Crystal record: RuNi3 (Pm-3m)

This crystal was built from FePd3 (Pm-3m) by replacing Fe by Ru, then replacing Pd by Ni.

The geometry is from r2SCAN (VASP, 450 eV cutoff) under symmetry constraints. Single-point runs followed with RPA@r2SCAN (VASP). Values from PBEsol (VASP) follow a separate relaxation.

Computing times, on virtual CPUs of a shared Intel Xeon server
Method | k-points | One run
r2SCAN (VASP) | 10×10×10 | not given
r2SCAN (GPAW) | 10×10×10 | 4 min on 2 CPUs
PBEsol (VASP) | 10×10×10 | not given
rSCAN (GPAW) | 10×10×10 | 4 min on 2 CPUs
OFR2 (VASP) | 10×10×10 | not given
RPA@r2SCAN (VASP) | n/a | not given
PBEsol+DMFT (w2dynamics) | 18×18×18 | not given
One run is the wall time to compute the 4-atom cell from scratch, at fixed geometry with those k-points, plus any analysis of its bands, orbitals and charges, which differs between methods. The RPA's time for a cell covers about twenty starts of its program, on the primitive cell and several k-meshes, which count as one run. DMFT's k-points and times are for primitive cells, which can have fewer atoms, and one run covers its bands and all the iterations of its loop.

The properties listed below are for a state with no moment on Ni. The RPA's numerical error is about 5 meV per atom in a crystal with a clear gap and 15 in one without, or at times three times that, so it doesn't resolve smaller differences. Its formation energies count from magnetic elements whose own energies can be 0.1 to 0.2 eV per atom off. The density of states is a broadened average over interpolated bands, and can be 20% or more from the value at the Fermi level itself.

data_RuNi3
_symmetry_space_group_name_H-M 'Pm-3m'
_symmetry_Int_Tables_number 221
_cell_length_a 3.56
_cell_length_b 3.56
_cell_length_c 3.56
_cell_angle_alpha 90
_cell_angle_beta 90
_cell_angle_gamma 90
loop_
_atom_site_label
_atom_site_fract_x
_atom_site_fract_y
_atom_site_fract_z
Ru1 0 0 0
Ni1 0 0.5 0.5

Property | Method and value
Formation energy (eV/atom) | r2SCAN gives 0.199, PBEsol gives 0.153, RPA@r2SCAN gives 0.190
Volume per atom (Å³) | r2SCAN gives 11.28, PBEsol gives 11.14
Bulk modulus (GPa) | r2SCAN gives 253, PBEsol gives 259
Density of states at E_F (states/eV per atom) | r2SCAN gives 1.69, PBEsol gives 1.77

It has no band gap in r2SCAN, and the states at the Fermi level are mainly Ni d and Ru d. The hybrid HSE06 in the program VASP has no result, as it failed a test of convergence. Dynamical mean-field theory (PBEsol+DMFT in w2dynamics; U = 8.5 eV and J = 0.93 eV on Ni d; U = 4.7 eV and J = 0.62 eV on Ru d) describes the paramagnet at 600 K. Such results depend on U and J. The paramagnet is a Fermi liquid. It has a mass enhancement of 1.6 and no large unscreened d moment.

At 0 K, PBEsol finds no imaginary vibration at the zone centre. In r2SCAN it is unstable against its elements.